Relaxed structures: HfTa2O6

Films of HfTa2O6 with (10-10) faces were cut to different thicknesses. Each has the bulk's composition, and bare surfaces. Indices refer to the conventional cell of the ordered crystal (P-3m1). On the cubic axes of the simpler crystal in which Ta and Hf aren't told apart, (10-10) is of the type {211}. The in-plane lattice was held at the bulk's, and all atoms relaxed.

HfTa2O6 (P-3m1), relaxed in PBE (VASP):
{"group": "P-3m1", "cell": {"a": 3.621, "c": 8.338}, "sites": [["Hf", "1b", 0, 0, 0.5], ["O", "2c", 0, 0, 0.2409], ["O", "2d", "1/3", "2/3", 0.1024], ["O", "2d", "1/3", "2/3", 0.5873], ["Ta", "2d", "1/3", "2/3", 0.8459]]}

The (10-10) surface of HfTa2O6 (P-3m1), 6.3 Å film, relaxed in PBE (VASP):
18
Lattice="3.6215 0 0 0 8.3376 0 0 0 18.2322" pbc="T T F"
Ta 0 6.542 6.169
O 0 0.107 6.48
O 0 4.49 6.598
O 1.811 6.176 6.645
O 1.811 2.127 7.212
Hf 1.811 4.104 7.583
Ta 0 1.13 8.091
O 0 3.128 8.871
O 1.811 0.678 9.059
O 0 7.659 9.173
O 1.811 5.209 9.361
Ta 1.811 7.208 10.141
Hf 0 4.234 10.649
O 0 6.211 11.02
O 0 2.162 11.587
O 1.811 3.848 11.634
O 1.811 8.231 11.752
Ta 1.811 1.795 12.063

The (10-10) surface of HfTa2O6 (P-3m1), 9.4 Å film, relaxed in PBE (VASP):
27
Lattice="3.6215 0 0 0 8.3376 0 0 0 21.3716" pbc="T T F"
O 0 0.224 6.179
O 0 4.735 6.432
Ta 0 6.699 6.831
O 1.811 2.063 7.09
O 1.811 6.284 7.293
Hf 1.811 4.068 7.609
Ta 0 1.265 7.853
O 0 3.22 8.508
O 0 7.727 8.595
O 1.811 0.921 9.252
O 1.811 4.678 9.549
Ta 1.811 7.247 10.008
O 0 6.293 10.49
Hf 0 4.169 10.686
O 0 2.044 10.881
Ta 1.811 1.09 11.363
O 1.811 3.66 11.823
O 1.811 7.417 12.119
O 0 0.611 12.777
O 0 5.118 12.863
Ta 0 7.072 13.518
Hf 1.811 4.269 13.762
O 1.811 2.054 14.078
O 1.811 6.275 14.282
Ta 0 1.638 14.54
O 0 3.602 14.939
O 0 8.114 15.193

The (10-10) surface of HfTa2O6 (P-3m1), 12.6 Å film, relaxed in PBE (VASP):
36
Lattice="3.6215 0 0 0 8.3376 0 0 0 24.5109" pbc="T T F"
O 1.811 7.001 5.962
O 0 5.117 6.641
Ta 0 7.218 6.627
O 0 0.768 6.686
O 1.811 2.514 7.421
Hf 1.811 4.453 7.595
Ta 0 1.729 8.4
O 0 7.205 8.519
O 0 3.69 8.649
O 1.811 0.811 9.103
O 1.811 5.19 9.486
Ta 1.811 7.26 10.027
O 0 2.115 10.489
Hf 0 4.325 10.737
O 0 6.439 10.904
Ta 1.811 1.201 11.355
O 1.811 3.659 11.552
O 1.811 7.562 12.054
O 0 0.775 12.457
O 0 4.679 12.959
Ta 0 7.137 13.156
O 1.811 1.899 13.607
Hf 1.811 4.012 13.774
O 1.811 6.222 14.022
Ta 0 1.077 14.484
O 0 3.147 15.025
O 0 7.527 15.408
O 1.811 4.648 15.862
O 1.811 1.132 15.992
Ta 1.811 6.609 16.111
Hf 0 3.885 16.916
O 0 5.824 17.09
O 1.811 7.569 17.825
Ta 1.811 1.12 17.884
O 1.811 3.22 17.87
O 0 1.336 18.549
